Triclinic Mg3ZnSi4As8 from first principles

Mg3ZnSi4As8 was derived from ZnSiN2 (Pna21) by replacing 75% of the Zn by Mg in an ordered pattern, then replacing N by As.

We optimised the atoms and lattice with plane-wave PBEsol in VASP. We then ran the hybrid PBE0 (VASP) on the result. For comparison we relaxed it with the machine-learned potential MACE-MPA-0+D3(BJ).

Computing times, on virtual CPUs of a shared server
Method | k-points | One run
PBEsol (VASP) | 4×3×4 | not given
GLLB-SC (GPAW) | 4×3×4 | 3.3 min on 4 CPUs
PBE0 (VASP) | 2×2×3 | not given
MACE-MPA-0+D3(BJ) | n/a | under 1 s on 1 CPU
One run is the wall time to compute the 16-atom cell from scratch, at fixed geometry with those k-points, plus any analysis of its bands, orbitals and charges, which differs between methods.

The crystal is triclinic (P1). Its primitive cell in extended XYZ format, in Å:
16
Lattice="6.8282 0.0023 -0.0106 0.0029 8.1962 0.0029 -0.0101 0.0022 6.567" pbc="T T T"
As 3.753 7.215 0.868
As 3.05 0.915 4.159
As 6.446 3.175 4.147
As 0.509 5.025 0.865
As 4.056 3.037 0.636
As 2.72 5.24 4.057
As 6.131 7.027 3.934
As 0.663 1.166 0.658
Si 3.879 7.127 3.248
Si 2.907 1.048 6.52
Si 6.329 3.105 6.51
Si 0.504 5.127 3.248
Mg 6.187 7.196 6.54
Mg 0.628 0.966 3.258
Mg 4.027 3.135 3.243
Zn 2.77 5.106 6.521

Property | PBEsol | PBE0 | MACE-MPA-0+D3(BJ)
Band gap (eV) | 1.05 | 2.58 | n/a
Formation energy (eV/atom) | −0.245 | n/a | −0.237
Volume per atom (Å³) | 22.97 | n/a | 22.99
Bulk modulus (GPa) | n/a | n/a | 70

In PBEsol the gap is direct; the valence edge is mainly As p. Local-orbital optB88-vdW in the program CP2K has no result, as its relaxation didn't settle in 14 steps.

At 0 K, MACE-MPA-0+D3(BJ) finds no imaginary vibration in a supercell of 64 atoms.